Trigonal BaSrPd2As2 from first principles

This crystal was modelled from BaSrPt2As2 (P-3m1) by replacing Pt by Pd.

r2SCAN: meta-GGA DFT (our DFT code), gave the structure
HSE06: hybrid DFT (our DFT code), relaxed for itself

Computing times, on virtual CPUs of a shared AMD EPYC server
Method | k-points | One run
r2SCAN (our DFT code) | 10×10×4 | 54 s on 1 CPU
SCAN+rVV10 (VASP) | 10×10×4 | not given
r2SCAN+SOC (our DFT code) | 10×10×4 | 98 s on 1 CPU
HSE06 (our DFT code) | 8×8×3 | 42 s on 4 CPUs
One run is the wall time to compute the 6-atom cell from scratch, at fixed geometry with those k-points, plus any analysis of its bands, orbitals and charges, which differs between methods.

The plasma energy is the unscreened one, from the bands' slopes on the Fermi surface, which was sampled on a fine grid of its own, and not on the k-mesh. It is not the plasmon's energy, which is shifted by transitions between bands. Among metals that have been measured, Drude fits to optical data mostly come within 10% of such values for simple and noble metals. They are up to about 40% lower for transition metals and their compounds, and lower still for strongly correlated ones. The mean over directions is a root mean square, and can be far from the value in any one direction: here the values in the basal plane and along c differ by a factor of up to 5.2. In so anisotropic a metal, the value for the direction that conducts least is rough, and can be off twofold or more. The resistivity is only the part that phonons cause in a perfect, ordered crystal, by the Boltzmann equation with harmonic phonons and no thermal expansion. In tests, half of 74 compounds measured 1.1 to 2 times r2SCAN's value, or 1.2 to 2.1 times PBEsol's, in part from their defects. A quarter measured more, carbides often several times as much, and a few about a third less than was computed. The mean over directions is the inverse of the mean conductivity, and is near a polycrystal's value. HSE06 tends to make a metal's bands too wide and its moments too large, so a GGA is often nearer to measurement.

The crystal is trigonal (P-3m1). Its primitive cell in extended XYZ format, in Å:
6
Lattice="4.3211 0 0 -2.1606 3.7422 0 0 0 9.2595" pbc="T T T"
As 0 2.495 6.861
As 2.161 1.247 2.399
Sr 0 0 4.63
Ba 0 0 0
Pd 0 2.495 2.423
Pd 2.161 1.247 6.837

At 0 K, r2SCAN finds no imaginary vibration in a supercell of 192 atoms.

Formation energy (eV/atom): r2SCAN gives −1.083, HSE06 gives −1.097
Volume per atom (Å³): r2SCAN gives 24.95, HSE06 gives 24.93
Resistivity from phonons at 300 K (mean over directions), in μΩ cm: r2SCAN gives 35.5
Drude plasma energy (mean over directions), in eV: r2SCAN gives 4.42

It has no band gap in r2SCAN, and the states at the Fermi level are mainly As p and Pd d. It has none in HSE06 either. PBEsol in our DFT code disagrees on the resistivity from phonons at 300 K (mean over directions), giving 45.7 μΩ cm.